Crystal record: Ba6Ta2N6O (R-3)

This crystal was modelled from Ba6Os2N6O (R-3) by replacing Os by Ru, then replacing Ru by Ta.

Our DFT code relaxed the cell in PBEsol, with our DFT code's soft PAW datasets, plane waves to 420 eV, Gaussian smearing of 0.1 eV. A copy was also relaxed with the machine-learned potential CHGNet 0.3.0 and r2SCAN (our DFT code).

Computing times, on virtual CPUs of a shared AMD EPYC server
Method | k-points | One run
PBEsol (our DFT code) | 5×5×5 | 48 s on 1 CPU
r2SCAN (our DFT code) | 5×5×5 | 57 s on 1 CPU
SCAN+rVV10 (VASP) | 5×5×5 | not given
HISS (our DFT code) | 5×5×5 | 41 s on 8 CPUs
HSE06 (our DFT code) | 5×5×5 | 45 s on 8 CPUs
CHGNet 0.3.0 | n/a | under 1 s on 1 CPU
One run is the wall time to compute the 15-atom cell from scratch, at fixed geometry with those k-points, plus any analysis of its bands, orbitals and charges, which differs between methods.

The crystal is trigonal (R-3). Its primitive cell in extended XYZ format, in Å:
15
Lattice="4.0477 2.3369 5.7194 -4.0477 2.3369 5.7194 0 -4.6739 5.7194" pbc="T T T"
N -0.867 1.595 4.189
N 0.867 -1.595 12.969
N -0.948 -1.548 4.189
N 0.948 1.548 12.969
N 1.815 -0.047 4.189
N -1.815 0.047 12.969
O 0 0 0
Ba 2.576 0.702 7.258
Ba -2.576 -0.702 9.9
Ba -1.896 1.88 7.258
Ba 1.896 -1.88 9.9
Ba -0.68 -2.582 7.258
Ba 0.68 2.582 9.9
Ta 0 0 4.76
Ta 0 0 12.398

Ba has 4 N at 2.70 to 3.01 and 1 O at 2.68 Å; Ta has 3 N at 1.90 Å.

At 0 K, PBEsol finds no imaginary vibration at the zone centre, though CHGNet 0.3.0 finds almost no stiffness against one strain.

Property | Method and value
Formation energy (eV/atom) | PBEsol gives −1.051, r2SCAN gives −1.165
Volume per atom (Å³) | PBEsol gives 21.64, CHGNet 0.3.0 gives 23.97, r2SCAN gives 22.48
Bulk modulus (GPa) | PBEsol gives 49, r2SCAN gives 48
Shear modulus (GPa) | PBEsol gives 17, r2SCAN gives 15
Debye temperature from elasticity (K) | PBEsol gives 191, r2SCAN gives 185
Highest TO phonon at Γ (cm⁻¹) | PBEsol gives 808, CHGNet 0.3.0 gives 823, r2SCAN gives 816

It has no band gap in PBEsol.